Crystal record: AuGaSTe (Aem2)

This crystal was derived from CuGaSTe (I212121; itself made from CuGaS2 by substitution) by rearranging the Cu and Ga atoms into a pattern of space group Aem2, then replacing Cu by Au.

How was it computed?
We optimised the atoms and lattice with plane-wave PBEsol in GPAW, keeping the symmetry. For comparison we relaxed it with the machine-learned potential PET-OMat-S.

Computing times, on virtual CPUs of a shared server
Method | k-points | One run
PBEsol (GPAW) | 5×5×4 | 4.5 min on 8 CPUs
MS2 (VASP) | 5×5×4 | not given
PET-OMat-S | n/a | under 1 s on 1 CPU
One run is the wall time to compute the 16-atom cell from scratch, at fixed geometry with those k-points, plus any analysis of its bands, orbitals and charges, which differs between methods.

A machine-learned potential finds that this structure, once disturbed, distorts and gains at least 49 meV per atom. The density of states is a broadened average over interpolated bands, and can be 20% or more from the value at the Fermi level itself. The formation energy's elemental references include the S8 molecule.

Where are the atoms?
The crystal is orthorhombic (Aem2). Its primitive cell in POSCAR format:
AuGaSTe
1.0
-2.9076 2.9284 5.9281
2.9076 -2.9284 5.9281
5.8629 5.8213 0
S Au Ga Te
4 4 4 4
Direct
0.1075 0.8898 0.384
0.6075 0.3898 0.8641
0.638 0.3593 0.384
0.138 0.8593 0.8641
0.7368 0.4886 0.1241
0.2804 0.5323 0.3619
0.7804 0.0323 0.8863
0.2368 0.9886 0.1241
0.2259 0.9777 0.6241
0.7561 0.008 0.379
0.2561 0.508 0.8692
0.7259 0.4777 0.6241
0.131 0.3829 0.1207
0.6169 0.8688 0.6336
0.631 0.8829 0.1275
0.1169 0.3688 0.6146

What does the calculation predict?
Property | Method and value
Formation energy (eV/atom) | PBEsol gives −0.224, PET-OMat-S gives −0.246
Volume per atom (Å³) | PBEsol gives 25.26, PET-OMat-S gives 26.53
Density of states within 0.4 eV of E_F (states/eV per atom) | PBEsol gives 0.13

It has no band gap in PBEsol.

What is known of its stability?
At 0 K, PET-OMat-S finds it unstable, with imaginary vibration at the zone centre (down to 35i cm⁻¹).